LuNi4Sn (Cmmm)

LuNi4Sn was modelled from YNi4Si (Cmmm) by replacing Si by Sn, then replacing Y by Lu.

Method
The DFT code relaxed the cell in PBEsol, with the DFT code's soft PAW datasets, plane waves to 420 eV, Gaussian smearing of 0.1 eV. A copy was also relaxed with the hybrid HSE06, the machine-learned potential PET-OMat-S and r2SCAN.

Computing times, on virtual CPUs of a shared AMD EPYC server
Method | k-points | One run
PBEsol | 9×9×10 | 87 s on 1 CPU
r2SCAN | 9×9×10 | 89 s on 1 CPU
HSE06 | 7×7×8 | 50 s on 6 CPUs
HSE12 | 7×7×8 | 2 min on 16 CPUs
PET-OMat-S | n/a | under 1 s on 1 CPU
One run is the wall time to compute the 6-atom cell from scratch, at fixed geometry with those k-points, plus any analysis of its bands, orbitals and charges, which differs between methods.

The properties listed below are for a state with no moment on Ni. HSE06 tends to make a metal's bands too wide and its moments too large, so a GGA is often nearer to measurement. The density of states is a broadened average over interpolated bands, and can be 20% or more from the value at the Fermi level itself.

Structure
data_LuNi4Sn
_symmetry_space_group_name_H-M 'Cmmm'
_symmetry_Int_Tables_number 65
_cell_length_a 4.923
_cell_length_b 8.697
_cell_length_c 4.052
_cell_angle_alpha 90
_cell_angle_beta 90
_cell_angle_gamma 90
loop_
_atom_site_label
_atom_site_fract_x
_atom_site_fract_y
_atom_site_fract_z
Sn1 0 0.5 0.5
Ni1 0.25 0.25 0.5
Ni2 0 0.3153 0
Lu1 0 0 0

Properties
Property | PBEsol | HSE06 | PET-OMat-S | r2SCAN
Formation energy (eV/atom) | −0.393 | −0.344 | −0.377 | −0.345
Volume per atom (Å³) | 14.46 | 14.79 | 14.92 | 14.64
Bulk modulus (GPa) | 156 | 143 | 138 | n/a
Density of states at E_F (states/eV per atom) | 0.75 | 0.48 | n/a | 0.73
Shear modulus (GPa) | 69 | 64 | 63 | n/a
Debye temperature from elasticity (K) | 358 | 346 | 343 | n/a
Highest phonon at Γ (cm⁻¹) | 336 | 323 | 324 | 329

It has no band gap in PBEsol, and the states at the Fermi level are mainly Ni d. It has none in HSE06 or HSE12 either.

Stability
At 0 K, PBEsol finds no imaginary vibration at the zone centre.